Relaxed structures: Pd3In2PCl

One point defect at a time was put into Pd3In2PCl: Cl vacancy; In-on-Cl antisite. The perfect cell has 28 atoms. Its lattice was held, and the atoms relaxed.

A neutral Cl vacancy in Pd3In2PCl (R3m), 28-atom cell, relaxed in PBEsol (VASP):
{"group": "R3m", "cell": {"a": 11.42, "c": 13.824}, "sites": [["Cl", "9b", 0.1675, 0.3351, 0.0403], ["In", "3a", 0, 0, 0.0031], ["In", "3a", 0, 0, 0.4881], ["In", "9b", 0.0055, 0.5028, 0.4812], ["In", "9b", 0.1731, 0.3461, 0.3378], ["P", "3a", 0, 0, 0.2871], ["P", "9b", 0.1694, 0.3389, 0.6186], ["Pd", "9b", 0.0836, 0.1673, 0.176], ["Pd", "9b", 0.1622, 0.0811, 0.8356], ["Pd", "18c", 0.0014, 0.2509, 0.5081]]}

A neutral In-on-Cl antisite in Pd3In2PCl (R3m), 28-atom cell, relaxed in PBEsol (VASP):
{"group": "R3m", "cell": {"a": 11.42, "c": 13.824}, "sites": [["Cl", "9b", 0.1686, 0.3373, 0.0424], ["In", "3a", 0, 0, 0.4698], ["In", "3a", 0, 0, 0.6731], ["In", "3a", 0, 0, 0.9997], ["In", "9b", 0.0019, 0.5009, 0.4849], ["In", "9b", 0.0061, 0.503, 0.0065], ["P", "3a", 0, 0, 0.2845], ["P", "9b", 0.1729, 0.3459, 0.6232], ["Pd", "9b", 0.084, 0.1679, 0.1745], ["Pd", "9b", 0.1651, 0.0825, 0.8329], ["Pd", "18c", 0.002, 0.2513, 0.5133]]}
